Crystal record: MoPd3Si2 (P4/mmm)

This crystal was modelled from MoRu3Si2 (P4/mmm) by replacing Ru by Pd.

How was it computed?
Structure relaxed by r2SCAN in the program VASP. Also run on that structure: RPA@r2SCAN (VASP). Relaxed separately: PBEsol (VASP) and the machine-learned potential SevenNet-l3i5.

Computing times, on virtual CPUs of a shared Intel Xeon server
Method | k-points | One run
r2SCAN (VASP) | 13×13×4 | 5.5 min on 1 CPU
PBEsol (VASP) | 13×13×4 | 72 s on 1 CPU
r2SCAN-L (VASP) | 13×13×4 | 67 s on 2 CPUs
RPA@r2SCAN (VASP) | n/a | 82 min on 16 CPUs
SevenNet-l3i5 | n/a | under 1 s on 1 CPU
One run is the wall time to compute the 6-atom cell from scratch, at fixed geometry with those k-points, plus any analysis of its bands, orbitals and charges, which differs between methods. The RPA's time for a cell covers about twenty starts of its program, on the primitive cell and several k-meshes, which count as one run.

A machine-learned potential finds that this structure, once disturbed, distorts and gains at least 24 meV per atom. The RPA's numerical error is about 5 meV per atom in a crystal with a clear gap and 15 in one without, or at times three times that, so it doesn't resolve smaller differences. The density of states is a broadened average over interpolated bands, and can be 20% or more from the value at the Fermi level itself.

Where are the atoms?
{"space_group": "P4/mmm (No. 123)", "abc_angstrom": [2.834, 2.834, 10.598], "angles": [90, 90, 90], "sites": [["Si", "2g", 0, 0, 0.3392], ["Mo", "1a", 0, 0, 0], ["Pd", "1d", 0.5, 0.5, 0.5], ["Pd", "2h", 0.5, 0.5, 0.1944]]}

What does the calculation predict?
Property | Method and value
Formation energy (eV/atom) | r2SCAN gives −0.125, PBEsol gives −0.251, RPA@r2SCAN gives −0.140, SevenNet-l3i5 gives −0.169
Volume per atom (Å³) | r2SCAN gives 14.19, PBEsol gives 13.98, SevenNet-l3i5 gives 14.48
Bulk modulus (GPa) | r2SCAN gives 203, PBEsol gives 209
Density of states at E_F (states/eV per atom) | r2SCAN gives 0.60, PBEsol gives 0.63
Shear modulus (GPa) | r2SCAN gives 39, PBEsol gives 44
Debye temperature from elasticity (K) | r2SCAN gives 286, PBEsol gives 305

It has no band gap in r2SCAN, and the states at the Fermi level are mainly Mo d and Pd d.

What is known of its stability?
At 0 K, PBEsol finds no imaginary vibration at the zone centre, though SevenNet-l3i5 finds it unstable against strain.